Hf2SnGeSi4O16 (P-4m2)

Hf2SnGeSi4O16 was derived from HfSnSi2O8 (I-4m2; itself made from HfSiO4 by substitution) by replacing 50% of the Sn by Ge in an ordered pattern.

Method
PBE: plane-wave DFT (VASP), gave the structure
HSE06@PBE: hybrid DFT (GPAW), at the PBE geometry
SevenNet-l3i5: machine-learned potential, relaxed for itself

Computing times, on virtual CPUs of a shared server
Method | k-points | One run
PBE (VASP) | 3×3×3 | not given
MS2 (VASP) | 3×3×3 | not given
HSE06@PBE (GPAW) | 2×2×2 | 4 min on 4 CPUs
SevenNet-l3i5 | n/a | 1.6 s on 1 CPU
One run is the wall time to compute the 24-atom cell from scratch, at fixed geometry with those k-points, plus any analysis of its bands, orbitals and charges, which differs between methods.

Structure
The crystal is tetragonal (P-4m2). Its primitive cell in extended XYZ format, in Å:
24
Lattice="0 0 6.0432 0 6.526 0 -6.526 0 0" pbc="T T T"
O -3.263 2.024 4.921
O 0 5.328 1.92
O -5.306 3.263 3.447
O -2.06 0 0.395
O -1.22 3.263 3.447
O -4.466 0 0.395
O 0 1.198 1.92
O -3.263 4.502 4.921
O -1.239 0 4.144
O -4.461 3.263 1.101
O 0 4.483 5.618
O -3.263 1.203 2.626
O 0 2.043 5.618
O -3.263 5.323 2.626
O -2.065 3.263 1.101
O -5.287 0 4.144
Si 0 3.263 4.532
Si -3.263 0 1.511
Si 0 0 3.043
Si -3.263 3.263 6.022
Ge -3.263 0 4.532
Sn 0 3.263 1.511
Hf 0 0 0.006
Hf -3.263 3.263 3.016

Properties
Band gap (eV): PBE gives 1.44, HSE06@PBE gives 3.00
Formation energy (eV/atom): PBE gives −2.550, SevenNet-l3i5 gives −2.545
Volume per atom (Å³): PBE gives 10.72, SevenNet-l3i5 gives 10.71
Harmonic-mean electron mass (m_e): PBE gives 0.458

In PBE the gap is direct in this ordered cell; the valence edge is mainly O p; the conduction edge is mainly Ge s and O p.

Stability
At 0 K, SevenNet-l3i5 finds it unstable, with imaginary vibration at the zone centre (down to 117i cm⁻¹). Its PBE energy of mixing from HfSnSi2O8 and HfGeSi2O8 in the I-4m2 structure is +5 meV/atom.